Relaxed structures: Zr6Bi2As

In Zr6Bi2As, one Bi atom in 6 was replaced by P, In or Sb. All runs used one cell of 27 atoms, in which the atoms and the lattice relaxed.

Zr6Bi2As (started in P31m), relaxed in r2SCAN+D3(BJ)+SOC:
{"group": "P-62m", "cell": {"a": 7.702, "c": 3.875}, "sites": [["As", "1b", 0, 0, 0.5], ["Bi", "2c", "1/3", "2/3", 0], ["Zr", "3f", 0, 0.756, 0], ["Zr", "3g", 0, 0.3812, 0.5]]}

Zr6Bi2As (P31m), relaxed in HISS:
{"group": "P31m", "cell": {"a": 7.692, "c": 3.889}, "sites": [["As", "1a", 0, 0, 0.5003], ["Bi", "2b", "1/3", "2/3", 0.9998], ["Zr", "3c", 0, 0.381, 0.4997], ["Zr", "3c", 0, 0.7574, 0.0003]]}

P substituting for Bi in Zr6Bi2As (P31m), 1 in 6, relaxed in r2SCAN:
{"group": "R3", "cell": {"a": 13.269, "c": 11.664}, "sites": [["As", "9b", 0.0025, 0.3298, 0.1664], ["Bi", "3a", 0, 0, 0.6709], ["Bi", "3a", 0, 0, 0.9972], ["Bi", "9b", 0.0009, 0.6668, 0.667], ["P", "3a", 0, 0, 0.3318], ["Zr", "9b", 0.0687, 0.8796, 0.174], ["Zr", "9b", 0.0692, 0.8806, 0.4931], ["Zr", "9b", 0.0788, 0.8722, 0.8339], ["Zr", "9b", 0.1609, 0.4127, 0.6637], ["Zr", "9b", 0.1616, 0.4126, 0.3343], ["Zr", "9b", 0.1708, 0.4254, 0.0011]]}

P substituting for Bi in Zr6Bi2As (P31m), 1 in 6, relaxed in PBEsol:
{"group": "R3", "cell": {"a": 13.161, "c": 11.503}, "sites": [["As", "9b", 0.0024, 0.3293, 0.1664], ["Bi", "3a", 0, 0, 0.6715], ["Bi", "3a", 0, 0, 0.9966], ["Bi", "9b", 0, 0.6675, 0.0004], ["P", "3a", 0, 0, 0.3315], ["Zr", "9b", 0.0686, 0.88, 0.174], ["Zr", "9b", 0.0688, 0.881, 0.493], ["Zr", "9b", 0.079, 0.8723, 0.8339], ["Zr", "9b", 0.1615, 0.4129, 0.6631], ["Zr", "9b", 0.162, 0.4129, 0.3346], ["Zr", "9b", 0.1714, 0.426, 0.0014]]}

P substituting for Bi in Zr6Bi2As (P31m), 1 in 6, relaxed in r2SCAN+D3(BJ)+SOC:
{"group": "R3", "cell": {"a": 13.196, "c": 11.576}, "sites": [["As", "9b", 0.0026, 0.3301, 0.4998], ["Bi", "3a", 0, 0, 0.0042], ["Bi", "3a", 0, 0, 0.3304], ["Bi", "9b", 0.0009, 0.6668, 0.0003], ["P", "3a", 0, 0, 0.6651], ["Zr", "9b", 0.0683, 0.8793, 0.5071], ["Zr", "9b", 0.069, 0.8804, 0.8264], ["Zr", "9b", 0.0784, 0.8723, 0.1672], ["Zr", "9b", 0.1614, 0.413, 0.9972], ["Zr", "9b", 0.1622, 0.413, 0.6679], ["Zr", "9b", 0.1711, 0.4255, 0.3342]]}

P substituting for Bi in Zr6Bi2As (P31m), 1 in 6, relaxed in HSE06:
{"group": "R3", "cell": {"a": 13.199, "c": 11.626}, "sites": [["As", "9b", 0.002, 0.3292, 0.1663], ["Bi", "3a", 0, 0, 0.6711], ["Bi", "3a", 0, 0, 0.9968], ["Bi", "9b", 0.0002, 0.6674, 0.0003], ["P", "3a", 0, 0, 0.3317], ["Zr", "9b", 0.0689, 0.8798, 0.1738], ["Zr", "9b", 0.0693, 0.8808, 0.4938], ["Zr", "9b", 0.0789, 0.8722, 0.8337], ["Zr", "9b", 0.1607, 0.4125, 0.6634], ["Zr", "9b", 0.161, 0.4121, 0.3343], ["Zr", "9b", 0.1704, 0.4249, 0.0012]]}

P substituting for Bi in Zr6Bi2As (P31m), 1 in 6, relaxed in HISS:
{"group": "R3", "cell": {"a": 13.173, "c": 11.624}, "sites": [["As", "9b", 0.0017, 0.329, 0.1663], ["Bi", "3a", 0, 0, 0.671], ["Bi", "3a", 0, 0, 0.9971], ["Bi", "9b", 0.0002, 0.6674, 0.0003], ["P", "3a", 0, 0, 0.3318], ["Zr", "9b", 0.069, 0.8793, 0.1734], ["Zr", "9b", 0.0692, 0.8803, 0.4942], ["Zr", "9b", 0.0783, 0.8718, 0.8337], ["Zr", "9b", 0.1607, 0.4125, 0.6633], ["Zr", "9b", 0.1608, 0.4119, 0.3343], ["Zr", "9b", 0.1699, 0.4242, 0.0013]]}

In substituting for Bi in Zr6Bi2As (P31m), 1 in 6, relaxed in r2SCAN:
{"group": "R3", "cell": {"a": 13.344, "c": 11.784}, "sites": [["As", "9b", 0.0005, 0.3344, 0.8334], ["Bi", "3a", 0, 0, 0.0015], ["Bi", "3a", 0, 0, 0.6652], ["Bi", "9b", 0.0009, 0.6672, 0.6666], ["In", "3a", 0, 0, 0.3331], ["Zr", "9b", 0.0757, 0.8711, 0.1681], ["Zr", "9b", 0.0762, 0.8717, 0.4984], ["Zr", "9b", 0.0769, 0.8729, 0.8332], ["Zr", "9b", 0.1612, 0.4142, 0.6663], ["Zr", "9b", 0.1619, 0.4142, 0.3336], ["Zr", "9b", 0.1641, 0.4177, 0.0004]]}

In substituting for Bi in Zr6Bi2As (P31m), 1 in 6, relaxed in PBEsol:
{"group": "R3", "cell": {"a": 13.247, "c": 11.603}, "sites": [["As", "9b", 0.0005, 0.3329, 0.5001], ["Bi", "3a", 0, 0, 0.3352], ["Bi", "3a", 0, 0, 0.9982], ["Bi", "9b", 0.0007, 0.667, 0.9999], ["In", "3a", 0, 0, 0.6664], ["Zr", "9b", 0.0768, 0.8713, 0.5012], ["Zr", "9b", 0.0771, 0.8718, 0.832], ["Zr", "9b", 0.0774, 0.873, 0.1665], ["Zr", "9b", 0.1619, 0.4146, 0.9997], ["Zr", "9b", 0.1625, 0.4147, 0.6669], ["Zr", "9b", 0.1645, 0.4183, 0.3338]]}

In substituting for Bi in Zr6Bi2As (P31m), 1 in 6, relaxed in r2SCAN+D3(BJ)+SOC:
{"group": "R3", "cell": {"a": 13.274, "c": 11.692}, "sites": [["As", "9b", 0.0005, 0.3344, 0.1667], ["Bi", "3a", 0, 0, 0.3347], ["Bi", "3a", 0, 0, 0.9986], ["Bi", "9b", 0.0008, 0.6672, 0.9999], ["In", "3a", 0, 0, 0.6665], ["Zr", "9b", 0.0754, 0.871, 0.5014], ["Zr", "9b", 0.0759, 0.8715, 0.8319], ["Zr", "9b", 0.0766, 0.8726, 0.1665], ["Zr", "9b", 0.1617, 0.4145, 0.9996], ["Zr", "9b", 0.1624, 0.4145, 0.6669], ["Zr", "9b", 0.1646, 0.4179, 0.3337]]}

In substituting for Bi in Zr6Bi2As (P31m), 1 in 6, relaxed in HSE06:
{"group": "R3", "cell": {"a": 13.262, "c": 11.775}, "sites": [["As", "9b", 0.0003, 0.334, 0.8333], ["Bi", "3a", 0, 0, 0.0013], ["Bi", "3a", 0, 0, 0.6655], ["Bi", "9b", 0.0008, 0.6673, 0.6667], ["In", "3a", 0, 0, 0.3332], ["Zr", "9b", 0.0749, 0.8707, 0.168], ["Zr", "9b", 0.0753, 0.8712, 0.4987], ["Zr", "9b", 0.0758, 0.8724, 0.8333], ["Zr", "9b", 0.1608, 0.4141, 0.6663], ["Zr", "9b", 0.1614, 0.414, 0.3332], ["Zr", "9b", 0.1633, 0.4171, 0.0004]]}

In substituting for Bi in Zr6Bi2As (P31m), 1 in 6, relaxed in HISS:
{"group": "R3", "cell": {"a": 13.23, "c": 11.777}, "sites": [["As", "9b", 0.0003, 0.334, 0.1666], ["Bi", "3a", 0, 0, 0.3344], ["Bi", "3a", 0, 0, 0.9991], ["Bi", "9b", 0.0009, 0.6673, 0], ["In", "3a", 0, 0, 0.6667], ["Zr", "9b", 0.0741, 0.8705, 0.5015], ["Zr", "9b", 0.0745, 0.871, 0.8321], ["Zr", "9b", 0.0752, 0.8721, 0.1667], ["Zr", "9b", 0.1607, 0.4139, 0.9996], ["Zr", "9b", 0.1613, 0.4138, 0.6665], ["Zr", "9b", 0.1632, 0.4168, 0.3337]]}

Sb substituting for Bi in Zr6Bi2As (P31m), 1 in 6, relaxed in r2SCAN:
{"group": "R3", "cell": {"a": 13.379, "c": 11.71}, "sites": [["As", "9b", 0.0007, 0.3326, 0.4999], ["Bi", "3a", 0, 0, 0.0013], ["Bi", "3a", 0, 0, 0.3324], ["Bi", "9b", 0.0002, 0.6667, 0.0001], ["Sb", "3a", 0, 0, 0.6665], ["Zr", "9b", 0.077, 0.8749, 0.5016], ["Zr", "9b", 0.0774, 0.8755, 0.8319], ["Zr", "9b", 0.08, 0.8733, 0.1668], ["Zr", "9b", 0.1618, 0.4138, 0.9991], ["Zr", "9b", 0.1619, 0.4137, 0.6673], ["Zr", "9b", 0.1641, 0.4166, 0.3333]]}

Sb substituting for Bi in Zr6Bi2As (P31m), 1 in 6, relaxed in PBEsol:
{"group": "R3", "cell": {"a": 13.266, "c": 11.548}, "sites": [["As", "9b", 0.0007, 0.3325, 0.1666], ["Bi", "3a", 0, 0, 0.6681], ["Bi", "3a", 0, 0, 0.9989], ["Bi", "9b", 0.0001, 0.6667, 0.6667], ["Sb", "3a", 0, 0, 0.333], ["Zr", "9b", 0.0771, 0.8753, 0.1681], ["Zr", "9b", 0.0774, 0.8759, 0.4986], ["Zr", "9b", 0.0801, 0.8734, 0.8334], ["Zr", "9b", 0.1623, 0.414, 0.6658], ["Zr", "9b", 0.1624, 0.414, 0.334], ["Zr", "9b", 0.1646, 0.417, 0.0001]]}

Sb substituting for Bi in Zr6Bi2As (P31m), 1 in 6, relaxed in r2SCAN+D3(BJ)+SOC:
{"group": "R3", "cell": {"a": 13.304, "c": 11.62}, "sites": [["As", "9b", 0.0007, 0.3348, 0.8333], ["Bi", "3a", 0, 0, 0.6679], ["Bi", "3a", 0, 0, 0.9992], ["Bi", "9b", 0.0003, 0.6668, 0.6667], ["Sb", "3a", 0, 0, 0.3331], ["Zr", "9b", 0.0768, 0.8748, 0.1683], ["Zr", "9b", 0.077, 0.8755, 0.4984], ["Zr", "9b", 0.0797, 0.8735, 0.8334], ["Zr", "9b", 0.1622, 0.4139, 0.6659], ["Zr", "9b", 0.1624, 0.414, 0.334], ["Zr", "9b", 0.1645, 0.4167, 0]]}

Sb substituting for Bi in Zr6Bi2As (P31m), 1 in 6, relaxed in HSE06:
{"group": "R3", "cell": {"a": 13.312, "c": 11.668}, "sites": [["As", "9b", 0.0005, 0.3323, 0.4998], ["Bi", "3a", 0, 0, 0.0016], ["Bi", "3a", 0, 0, 0.3322], ["Bi", "9b", 0.0001, 0.6665, 0.0001], ["Sb", "3a", 0, 0, 0.6666], ["Zr", "9b", 0.0772, 0.8749, 0.5014], ["Zr", "9b", 0.0775, 0.8754, 0.8323], ["Zr", "9b", 0.0804, 0.8733, 0.1668], ["Zr", "9b", 0.1615, 0.4133, 0.6673], ["Zr", "9b", 0.1615, 0.4136, 0.9989], ["Zr", "9b", 0.1637, 0.4164, 0.3333]]}

Sb substituting for Bi in Zr6Bi2As (P31m), 1 in 6, relaxed in HISS:
{"group": "R3", "cell": {"a": 13.287, "c": 11.658}, "sites": [["As", "9b", 0.0004, 0.3323, 0.1665], ["Bi", "3a", 0, 0, 0.6682], ["Bi", "3a", 0, 0, 0.9989], ["Bi", "9b", 0.0001, 0.6669, 0.0001], ["Sb", "3a", 0, 0, 0.3332], ["Zr", "9b", 0.077, 0.8746, 0.1681], ["Zr", "9b", 0.0771, 0.8752, 0.499], ["Zr", "9b", 0.0802, 0.8733, 0.8334], ["Zr", "9b", 0.1614, 0.4132, 0.3339], ["Zr", "9b", 0.1615, 0.4135, 0.6656], ["Zr", "9b", 0.1636, 0.4163, 0]]}
